Relaxed structures: AgAlO2

The crystal structure of AgAlO2 was changed from P63/mmc to R-3m or I-42d. The composition was held, and the atoms and the lattice relaxed within each structure's symmetry.

AgAlO2 (I-42d), relaxed in AM05 (VASP):
{"group": "I-42d", "cell": {"a": 4.934, "c": 8.277}, "sites": [["Ag", "4a", 0, 0, 0], ["Al", "4b", 0, 0, 0.5], ["O", "8d", 0.1481, 0.75, 0.625]]}

AgAlO2 (I-42d), relaxed in TPSS (VASP):
{"group": "I-42d", "cell": {"a": 4.997, "c": 8.188}, "sites": [["Ag", "4a", 0, 0, 0], ["Al", "4b", 0, 0, 0.5], ["O", "8d", 0.1439, 0.75, 0.625]]}
